Computed properties of Sc5Al3N8 (Pmmm)

This crystal was built from Sc5In3N8 (Pmmm; itself made from ScN by substitution) by replacing In by Al.

Structure relaxed by HSE06 in our DFT code. Also run on that structure: G0W0@HSE06 (VASP). Relaxed separately: r2SCAN (our DFT code).

Computing times, on virtual CPUs of a shared AMD EPYC server
Method | k-points | One run
HSE06 (our DFT code) | 8×4×3 | 57 s on 2 CPUs
r2SCAN (our DFT code) | 8×4×3 | 28 s on 1 CPU
mBJ (VASP) | 8×4×3 | not given
OFR2 (VASP) | 8×4×3 | not given
r2SCAN0 (our DFT code) | 5×3×2 | 93 s on 1 CPU
G0W0@HSE06 (VASP) | 4×2×1 | not given
evGW@r2SCAN (VASP) | 4×2×1 | not given
One run is the wall time to compute the 16-atom cell from scratch, at fixed geometry with those k-points, plus any analysis of its bands, orbitals and charges, which differs between methods. Semilocal runs correct the energies, forces and stresses of r2SCAN0 (our DFT code) for a coarse k-mesh, and a single run's time leaves them out.

The G0W0@HSE06 gap is rough, as its basis and k-mesh aren't fully converged.

The crystal is orthorhombic (Pmmm). Its primitive cell in POSCAR format:
Sc5Al3N8
1.0
3.0729 0 0
0 6.14 0
0 0 8.7149
N Sc Al
8 5 3
Direct
0 0.75 0
0.5 0 0.2417
0 0.7339 0.5
0 0.2661 0.5
0.5 0 0.7583
0.5 0.5 0.7586
0 0.25 0
0.5 0.5 0.2414
0 0.747 0.7559
0 0.747 0.2441
0 0.253 0.2441
0.5 0 0.5
0 0.253 0.7559
0.5 0 0
0.5 0.5 0.5
0.5 0.5 0

At 0 K, PBEsol in our DFT code finds no imaginary vibration at the zone centre, though r2SCAN finds it unstable, with imaginary vibration at the zone centre (down to 90i cm⁻¹).

Property | HSE06 | G0W0@HSE06 | r2SCAN
Band gap (eV) | 1.51 | 1.68 | 0.84
Formation energy (eV/atom) | −1.676 | n/a | −1.772
Volume per atom (Å³) | 10.28 | n/a | 10.35
Harmonic-mean electron mass (m_e) | n/a | n/a | 0.282
Harmonic-mean hole mass (m_e) | n/a | n/a | 0.35

In HSE06 the gap is direct. evGW@r2SCAN tends to overestimate gaps. The self-consistent evGW@r2SCAN in the program VASP gives a band gap of 1.65 eV. r2SCAN0 typically makes a semiconductor's gap 0.7 eV too wide. The hybrid r2SCAN0 in our DFT code disagrees on the band gap, giving 2.50 eV. Local-orbital AM05 in the program SIESTA disagrees on the band gap, giving 0.31 eV.